Relaxed structures: Co2Hf3Ge4

In Co2Hf3Ge4, every Hf atom was replaced by Ti or Nb. Each began in the structure of Co2Hf3Ge4, and the atoms and the lattice relaxed within its symmetry.

Co2Hf3Ge4 (C2/m), relaxed in HSE06:
{"group": "C2/m", "cell": {"a": 10.1, "b": 3.95, "c": 7.582, "beta": 109.14}, "sites": [["Co", "4i", 0.1942, 0.5, 0.3728], ["Ge", "4i", 0.0817, 0, 0.3921], ["Ge", "4i", 0.2043, 0.5, 0.0751], ["Hf", "2a", 0, 0, 0], ["Hf", "4i", 0.1286, 0.5, 0.6891]]}

Co2Ti3Ge4 (C2/m), relaxed in HSE06:
{"group": "C2/m", "cell": {"a": 9.868, "b": 3.842, "c": 7.346, "beta": 111.46}, "sites": [["Co", "4i", 0.1938, 0.5, 0.3708], ["Ge", "4i", 0.0734, 0, 0.3853], ["Ge", "4i", 0.1985, 0.5, 0.0665], ["Ti", "2a", 0, 0, 0], ["Ti", "4i", 0.131, 0.5, 0.683]]}

Co2Nb3Ge4 (C2/m), spin-polarized, unstable to distortion according to a learned potential, relaxed in HSE06 (doubtful):
{"group": "C2/m", "cell": {"a": 9.921, "b": 3.905, "c": 7.512, "beta": 111.79}, "sites": [["Co", "4i", 0.1911, 0.5, 0.3593], ["Ge", "4i", 0.0819, 0, 0.3914], ["Ge", "4i", 0.202, 0.5, 0.0667], ["Nb", "2a", 0, 0, 0], ["Nb", "4i", 0.1224, 0.5, 0.6874]]}

Co2Nb3Ge4 (C2/m), held on the lattice of Co2Hf3Ge4, spin-polarized, relaxed in PBEsol:
{"group": "C2/m", "cell": {"a": 9.962, "b": 3.969, "c": 7.577, "beta": 109.55}, "sites": [["Co", "4i", 0.197, 0.5, 0.3686], ["Ge", "4i", 0.0838, 0, 0.39], ["Ge", "4i", 0.2037, 0.5, 0.072], ["Nb", "2a", 0, 0, 0], ["Nb", "4i", 0.1191, 0.5, 0.688]]}

Co2Nb3Ge4 (C2/m), held on the lattice of Co2Hf3Ge4, spin-polarized, relaxed in HSE06 (doubtful):
{"group": "C2/m", "cell": {"a": 10.099, "b": 3.95, "c": 7.582, "beta": 109.15}, "sites": [["Co", "4i", 0.1971, 0.5, 0.3657], ["Ge", "4i", 0.0827, 0, 0.3909], ["Ge", "4i", 0.2013, 0.5, 0.0681], ["Nb", "2a", 0, 0, 0], ["Nb", "4i", 0.12, 0.5, 0.6879]]}
